Relaxed structures: SnBiSbTe4

In SnBiSbTe4, every Te atom was replaced by S or Se. Each began in the structure of SnBiSbTe4, and the atoms and the lattice relaxed within its symmetry.

SnBiSbTe4 (I-4m2), unstable to distortion according to a learned potential, relaxed in PBEsol (VASP):
{"group": "I-4m2", "cell": {"a": 6.171, "c": 12.35}, "sites": [["Bi", "2b", 0, 0, 0.5], ["Sb", "2d", 0, 0.5, 0.75], ["Sn", "2a", 0, 0, 0], ["Te", "4e", 0, 0, 0.2492], ["Te", "4f", 0, 0.5, 0.5025]]}

SnBiSbTe4 (I-4m2), unstable to distortion according to a learned potential, relaxed in LDA (CP2K):
{"group": "I-4m2", "cell": {"a": 6.15, "c": 12.288}, "sites": [["Bi", "2b", 0, 0, 0.5], ["Sb", "2d", 0, 0.5, 0.75], ["Sn", "2a", 0, 0, 0], ["Te", "4e", 0, 0, 0.2482], ["Te", "4f", 0, 0.5, 0.5016]]}

SnBiSbS4 (I-4m2), unstable to distortion according to a learned potential, relaxed in PBEsol (VASP):
{"group": "I-4m2", "cell": {"a": 5.584, "c": 11.164}, "sites": [["Bi", "2b", 0, 0, 0.5], ["S", "4e", 0, 0, 0.2512], ["S", "4f", 0, 0.5, 0.5069], ["Sb", "2d", 0, 0.5, 0.75], ["Sn", "2a", 0, 0, 0]]}

SnBiSbS4 (I-4m2), unstable to distortion according to a learned potential, relaxed in LDA (CP2K):
{"group": "I-4m2", "cell": {"a": 5.559, "c": 11.083}, "sites": [["Bi", "2b", 0, 0, 0.5], ["S", "4e", 0, 0, 0.2501], ["S", "4f", 0, 0.5, 0.5061], ["Sb", "2d", 0, 0.5, 0.75], ["Sn", "2a", 0, 0, 0]]}

SnBiSbSe4 (I-4m2), unstable to distortion according to a learned potential, relaxed in PBEsol (VASP):
{"group": "I-4m2", "cell": {"a": 5.809, "c": 11.588}, "sites": [["Bi", "2b", 0, 0, 0.5], ["Sb", "2d", 0, 0.5, 0.75], ["Se", "4e", 0, 0, 0.2503], ["Se", "4f", 0, 0.5, 0.504], ["Sn", "2a", 0, 0, 0]]}

SnBiSbSe4 (I-4m2), unstable to distortion according to a learned potential, relaxed in LDA (CP2K):
{"group": "I-4m2", "cell": {"a": 5.78, "c": 11.494}, "sites": [["Bi", "2b", 0, 0, 0.5], ["Sb", "2d", 0, 0.5, 0.75], ["Se", "4e", 0, 0, 0.2492], ["Se", "4f", 0, 0.5, 0.5032], ["Sn", "2a", 0, 0, 0]]}
